Relaxed structures: WMoSe3Te

In WMoSe3Te, every W atom was replaced by Nb or Ta. Each began in the structure of WMoSe3Te, and the atoms and the lattice relaxed within its symmetry.

NbMoSe3Te (P3m1), spin-polarized, relaxed in rev-vdW-DF2 (VASP):
{"group": "P3m1", "cell": {"a": 3.428, "c": 26.369}, "sites": [["Mo", "1a", 0, 0, 0.3789], ["Mo", "1a", 0, 0, 0.8795], ["Nb", "1c", "2/3", "1/3", 0.1227], ["Nb", "1c", "2/3", "1/3", 0.6183], ["Se", "1a", 0, 0, 0.0586], ["Se", "1a", 0, 0, 0.1868], ["Se", "1a", 0, 0, 0.5555], ["Se", "1c", "2/3", "1/3", 0.4399], ["Se", "1c", "2/3", "1/3", 0.8175], ["Se", "1c", "2/3", "1/3", 0.9415], ["Te", "1a", 0, 0, 0.6932], ["Te", "1c", "2/3", "1/3", 0.3077]]}

TaMoSe3Te (P3m1), spin-polarized, relaxed in rev-vdW-DF2 (VASP):
{"group": "P3m1", "cell": {"a": 3.43, "c": 26.439}, "sites": [["Mo", "1a", 0, 0, 0.3793], ["Mo", "1a", 0, 0, 0.8789], ["Se", "1a", 0, 0, 0.0586], ["Se", "1a", 0, 0, 0.1863], ["Se", "1a", 0, 0, 0.5562], ["Se", "1c", "2/3", "1/3", 0.4402], ["Se", "1c", "2/3", "1/3", 0.8171], ["Se", "1c", "2/3", "1/3", 0.9408], ["Ta", "1c", "2/3", "1/3", 0.1224], ["Ta", "1c", "2/3", "1/3", 0.6188], ["Te", "1a", 0, 0, 0.6932], ["Te", "1c", "2/3", "1/3", 0.3083]]}
